Relaxed structures: PtPd

Films of PtPd with (11-20) faces were cut to different thicknesses. Each has the bulk's composition, and bare surfaces. Indices refer to the conventional cell of the ordered crystal (R-3m). On the cubic axes of the simpler crystal in which Pd and Pt aren't told apart, (11-20) is of the type {110}. The in-plane lattice was held at the bulk's, and all atoms relaxed.

PtPd (R-3m), relaxed in PBE (GPAW):
{"group": "R-3m", "cell": {"a": 2.788, "c": 13.715}, "sites": [["Pd", "3a", 0, 0, 0], ["Pt", "3b", 0, 0, 0.5]]}

The (11-20) surface of PtPd (R-3m), 5.6 Å film, relaxed in PBE (GPAW):
8
Lattice="4.847 -0.0002 0 -1.604 4.5556 0 0 0 17.1823" pbc="T T F"
Pd -0.802 2.278 6.47
Pt 2.423 0 6.738
Pt 1.621 2.278 7.637
Pd 0 0 7.894
Pd -0.802 2.278 9.288
Pt 2.423 0 9.545
Pt 1.621 2.278 10.444
Pd 0 0 10.713

The (11-20) surface of PtPd (R-3m), 7.0 Å film, relaxed in PBE (GPAW):
10
Lattice="4.847 -0.0002 0 -1.604 4.5556 0 0 0 18.5764" pbc="T T F"
Pd -0.802 2.278 6.535
Pt 2.423 0 6.685
Pd 0 0 7.83
Pt 1.621 2.278 7.812
Pt 2.423 0 9.288
Pd -0.802 2.278 9.288
Pd 0 0 10.747
Pt 1.621 2.278 10.765
Pt 2.423 0 11.892
Pd -0.802 2.278 12.042

The (11-20) surface of PtPd (R-3m), 8.4 Å film, relaxed in PBE (GPAW):
12
Lattice="4.847 -0.0002 0 -1.604 4.5556 0 0 0 19.9705" pbc="T T F"
Pd -0.802 2.278 6.506
Pt 2.423 0 6.67
Pd 0 0 7.824
Pt 1.621 2.278 7.839
Pt 2.423 0 9.328
Pd -0.802 2.278 9.279
Pt 1.621 2.278 10.643
Pd 0 0 10.691
Pt 2.423 0 12.131
Pd -0.802 2.278 12.147
Pt 1.621 2.278 13.301
Pd 0 0 13.465

The (11-20) surface of PtPd (R-3m), 9.8 Å film, relaxed in PBE (GPAW):
14
Lattice="4.847 -0.0002 0 -1.604 4.5556 0 0 0 21.3646" pbc="T T F"
Pd -0.802 2.278 6.502
Pt 2.423 0 6.683
Pd 0 0 7.826
Pt 1.621 2.278 7.821
Pt 2.423 0 9.338
Pd -0.802 2.278 9.275
Pd 0 0 10.682
Pt 1.621 2.278 10.682
Pt 2.423 0 12.027
Pd -0.802 2.278 12.09
Pd 0 0 13.539
Pt 1.621 2.278 13.543
Pt 2.423 0 14.682
Pd -0.802 2.278 14.863
